Relaxed structures: HfTiPtS6

In HfTiPtS6, one S atom in 24 (site 6 of 6) was replaced by As or Se. All runs used one cell of 36 atoms, in which the atoms and the lattice relaxed.

HfTiPtS6 (P3m1), relaxed in HSE06+D3(BJ):
{"group": "P3m1", "cell": {"a": 3.494, "c": 16.178}, "sites": [["Hf", "1a", 0, 0, 0.6627], ["Pt", "1a", 0, 0, 0.3293], ["S", "1b", "1/3", "2/3", 0.0913], ["S", "1b", "1/3", "2/3", 0.4051], ["S", "1b", "1/3", "2/3", 0.7547], ["S", "1c", "2/3", "1/3", 0.2536], ["S", "1c", "2/3", "1/3", 0.5707], ["S", "1c", "2/3", "1/3", 0.9247], ["Ti", "1a", 0, 0, 0.008]]}

As substituting for S (site 6 of 6) in HfTiPtS6 (P3m1), 1 in 24, spin-polarized, relaxed in r2SCAN+D3(BJ):
{"group": "P3m1", "cell": {"a": 7.06, "c": 16.65}, "sites": [["As", "1a", 0, 0, 0.2345], ["Hf", "1b", "1/3", "2/3", 0.3361], ["Hf", "3d", 0.3333, 0.1666, 0.3376], ["Pt", "1b", "1/3", "2/3", 0.6708], ["Pt", "3d", 0.3334, 0.1667, 0.671], ["S", "1a", 0, 0, 0.5968], ["S", "1a", 0, 0, 0.9112], ["S", "1c", "2/3", "1/3", 0.0738], ["S", "1c", "2/3", "1/3", 0.4263], ["S", "1c", "2/3", "1/3", 0.7451], ["S", "3d", 0.0006, 0.5003, 0.248], ["S", "3d", 0.0022, 0.5011, 0.912], ["S", "3d", 0.165, 0.3299, 0.0745], ["S", "3d", 0.1668, 0.3336, 0.745], ["S", "3d", 0.167, 0.334, 0.4262], ["S", "3d", 0.5001, 0.0001, 0.5967], ["Ti", "1b", "1/3", "2/3", 0.998], ["Ti", "3d", 0.3359, 0.1679, 0.9915]]}

As substituting for S (site 6 of 6) in HfTiPtS6 (P3m1), 1 in 24, spin-polarized, relaxed in rVV10:
{"group": "P3m1", "cell": {"a": 7.171, "c": 16.577}, "sites": [["As", "1a", 0, 0, 0.2335], ["Hf", "1b", "1/3", "2/3", 0.3365], ["Hf", "3d", 0.3331, 0.1666, 0.3381], ["Pt", "1b", "1/3", "2/3", 0.6703], ["Pt", "3d", 0.3334, 0.1667, 0.6705], ["S", "1a", 0, 0, 0.5945], ["S", "1a", 0, 0, 0.9098], ["S", "1c", "2/3", "1/3", 0.0745], ["S", "1c", "2/3", "1/3", 0.428], ["S", "1c", "2/3", "1/3", 0.7465], ["S", "3d", 0.0007, 0.5004, 0.2477], ["S", "3d", 0.003, 0.5015, 0.9111], ["S", "3d", 0.1643, 0.3285, 0.0754], ["S", "3d", 0.1669, 0.3337, 0.7464], ["S", "3d", 0.1669, 0.3338, 0.428], ["S", "3d", 0.5001, 0.0002, 0.5943], ["Ti", "1b", "1/3", "2/3", 0.0009], ["Ti", "3d", 0.3376, 0.1688, 0.9904]]}

As substituting for S (site 6 of 6) in HfTiPtS6 (P3m1), 1 in 24, spin-polarized, relaxed in r2SCAN+rVV10:
{"group": "P3m1", "cell": {"a": 7.066, "c": 16.725}, "sites": [["As", "1a", 0, 0, 0.235], ["Hf", "1b", "1/3", "2/3", 0.3363], ["Hf", "3d", 0.3333, 0.1666, 0.3378], ["Pt", "1b", "1/3", "2/3", 0.6705], ["Pt", "3d", 0.3334, 0.1667, 0.6706], ["S", "1a", 0, 0, 0.5966], ["S", "1a", 0, 0, 0.9116], ["S", "1c", "2/3", "1/3", 0.0739], ["S", "1c", "2/3", "1/3", 0.4262], ["S", "1c", "2/3", "1/3", 0.7445], ["S", "3d", 0.0006, 0.5003, 0.2484], ["S", "3d", 0.002, 0.501, 0.9123], ["S", "3d", 0.1651, 0.3302, 0.0744], ["S", "3d", 0.1668, 0.3335, 0.7445], ["S", "3d", 0.167, 0.334, 0.4261], ["S", "3d", 0.5001, 0.0001, 0.5965], ["Ti", "1b", "1/3", "2/3", 0.9979], ["Ti", "3d", 0.3357, 0.1679, 0.9918]]}

Se substituting for S (site 6 of 6) in HfTiPtS6 (P3m1), 1 in 24, relaxed in r2SCAN+D3(BJ):
{"group": "P3m1", "cell": {"a": 7.073, "c": 16.834}, "sites": [["Hf", "1b", "1/3", "2/3", 0.3376], ["Hf", "3d", 0.3352, 0.1676, 0.3387], ["Pt", "1b", "1/3", "2/3", 0.6712], ["Pt", "3d", 0.3333, 0.1667, 0.6712], ["S", "1a", 0, 0, 0.5979], ["S", "1a", 0, 0, 0.9115], ["S", "1c", "2/3", "1/3", 0.0721], ["S", "1c", "2/3", "1/3", 0.4264], ["S", "1c", "2/3", "1/3", 0.7443], ["S", "3d", 0, 0.5, 0.5979], ["S", "3d", 0.0003, 0.5002, 0.9111], ["S", "3d", 0.1664, 0.3327, 0.4257], ["S", "3d", 0.1666, 0.3332, 0.0715], ["S", "3d", 0.1667, 0.3333, 0.7443], ["S", "3d", 0.5, 0, 0.2506], ["Se", "1a", 0, 0, 0.2401], ["Ti", "1b", "1/3", "2/3", 0.9955], ["Ti", "3d", 0.3364, 0.1682, 0.9901]]}

Se substituting for S (site 6 of 6) in HfTiPtS6 (P3m1), 1 in 24, relaxed in rVV10:
{"group": "P3m1", "cell": {"a": 7.179, "c": 16.79}, "sites": [["Hf", "1b", "1/3", "2/3", 0.3375], ["Hf", "3d", 0.3352, 0.1676, 0.3391], ["Pt", "1b", "1/3", "2/3", 0.671], ["Pt", "3d", 0.3334, 0.1667, 0.671], ["S", "1a", 0, 0, 0.5958], ["S", "1a", 0, 0, 0.9109], ["S", "1c", "2/3", "1/3", 0.0732], ["S", "1c", "2/3", "1/3", 0.4278], ["S", "1c", "2/3", "1/3", 0.7459], ["S", "3d", 0, 0.5, 0.5959], ["S", "3d", 0.0004, 0.5002, 0.9101], ["S", "3d", 0.1662, 0.3324, 0.0723], ["S", "3d", 0.1663, 0.3327, 0.427], ["S", "3d", 0.1666, 0.3333, 0.746], ["S", "3d", 0.5001, 0.0001, 0.2498], ["Se", "1a", 0, 0, 0.2384], ["Ti", "1b", "1/3", "2/3", 0.0014], ["Ti", "3d", 0.3406, 0.1703, 0.9883]]}

Se substituting for S (site 6 of 6) in HfTiPtS6 (P3m1), 1 in 24, relaxed in r2SCAN+rVV10:
{"group": "P3m1", "cell": {"a": 7.078, "c": 16.913}, "sites": [["Hf", "1b", "1/3", "2/3", 0.3377], ["Hf", "3d", 0.3352, 0.1676, 0.3388], ["Pt", "1b", "1/3", "2/3", 0.6708], ["Pt", "3d", 0.3333, 0.1667, 0.6708], ["S", "1a", 0, 0, 0.5978], ["S", "1a", 0, 0, 0.9119], ["S", "1c", "2/3", "1/3", 0.0721], ["S", "1c", "2/3", "1/3", 0.4262], ["S", "1c", "2/3", "1/3", 0.7438], ["S", "3d", 0, 0.5, 0.5978], ["S", "3d", 0.0003, 0.5001, 0.9116], ["S", "3d", 0.1664, 0.3327, 0.4255], ["S", "3d", 0.1666, 0.3331, 0.0716], ["S", "3d", 0.1667, 0.3333, 0.7437], ["S", "3d", 0.5, 0, 0.251], ["Se", "1a", 0, 0, 0.2405], ["Ti", "1b", "1/3", "2/3", 0.9954], ["Ti", "3d", 0.3361, 0.168, 0.9905]]}

Se substituting for S (site 6 of 6) in HfTiPtS6 (P3m1), 1 in 24, relaxed in HSE06+D3(BJ):
{"group": "P3m1", "cell": {"a": 6.996, "c": 16.223}, "sites": [["Hf", "1b", "1/3", "2/3", 0.338], ["Hf", "3d", 0.3351, 0.1676, 0.3394], ["Pt", "1b", "1/3", "2/3", 0.6709], ["Pt", "3d", 0.3333, 0.1667, 0.6709], ["S", "1a", 0, 0, 0.5955], ["S", "1a", 0, 0, 0.9083], ["S", "1c", "2/3", "1/3", 0.0744], ["S", "1c", "2/3", "1/3", 0.4311], ["S", "1c", "2/3", "1/3", 0.7462], ["S", "3d", 0.1666, 0.3332, 0.4302], ["S", "3d", 0.1667, 0.3333, 0.7462], ["S", "3d", 0.1672, 0.3343, 0.074], ["S", "3d", 0.5, 0, 0.5955], ["S", "3d", 0.5002, 0.0004, 0.2471], ["S", "3d", 0.5002, 0.0004, 0.9081], ["Se", "1a", 0, 0, 0.2369], ["Ti", "1b", "1/3", "2/3", 0.9901], ["Ti", "3d", 0.333, 0.1665, 0.9914]]}
